Crystal record: Ta2Te2Se3S3 (Pm)

Ta2Te2Se3S3 was built from TaTe4 (P4/mcc) by replacing 75% of the Te by Se in an ordered pattern, then making a 1 + 1 superlattice of Se and S (100) planes ({001} on the underlying tetragonal axes).

The geometry is from PBEsol (our DFT code, 420 eV cutoff) under symmetry constraints. Values from the hybrid HSE06 (our DFT code) and the machine-learned potential PET-MAD-S 1.6 follow a separate relaxation.

Computing times, on virtual CPUs of a shared AMD EPYC server
Method | k-points | One run
PBEsol (our DFT code) | 6×6×5 | 1.7 min on 1 CPU
r2SCAN (VASP) | 6×6×5 | not given
TASK (VASP) | 6×6×5 | not given
HSE12 (our DFT code) | 6×6×5 | 2.4 min on 8 CPUs
HSE06 (our DFT code) | 6×6×5 | 2.5 min on 8 CPUs
PET-MAD-S 1.6 | n/a | under 1 s on 1 CPU
One run is the wall time to compute the 10-atom cell from scratch, at fixed geometry with those k-points, plus any analysis of its bands, orbitals and charges, which differs between methods.

The formation energy's elemental references include the S8 molecule. HSE06 tends to make a metal's bands too wide and its moments too large, so a GGA is often nearer to measurement. The density of states is a broadened average over interpolated bands, and can be 20% or more from the value at the Fermi level itself. The k-mesh alone can make changes of about 3% in the density of states, so its trend here is hardly resolved.

data_Ta2Te2Se3S3
_symmetry_space_group_name_H-M 'Pm'
_symmetry_Int_Tables_number 6
_cell_length_a 5.853
_cell_length_b 6.373
_cell_length_c 6.12
_cell_angle_alpha 90
_cell_angle_beta 91.07
_cell_angle_gamma 90
loop_
_atom_site_label
_atom_site_fract_x
_atom_site_fract_y
_atom_site_fract_z
S1 0.8599 0 0.2739
S2 0.1018 0 0.6965
S3 0.3309 0 0.134
Te1 0.6216 0 0.8334
Se1 0.8689 0.5 0.6785
Te2 0.1674 0.5 0.3595
Se2 0.3426 0.5 0.8821
Se3 0.6904 0.5 0.144
Ta1 0.0083 0.2387 0.9991

Property | PBEsol | HSE06 | PET-MAD-S 1.6
Formation energy (eV/atom) | −0.525 | −0.515 | −0.569
Volume per atom (Å³) | 22.83 | 23.92 | 24.31
Bulk modulus (GPa) | n/a | n/a | 34
Density of states within 0.4 eV of E_F (states/eV per atom) | 0.31 | 0.22 | n/a

It has no band gap in PBEsol, and the states at the Fermi level are mainly S p and Ta d. It has none in HSE12 or HSE06 either.

At 0 K, PET-MAD-S 1.6 finds no imaginary vibration in a supercell of 80 atoms.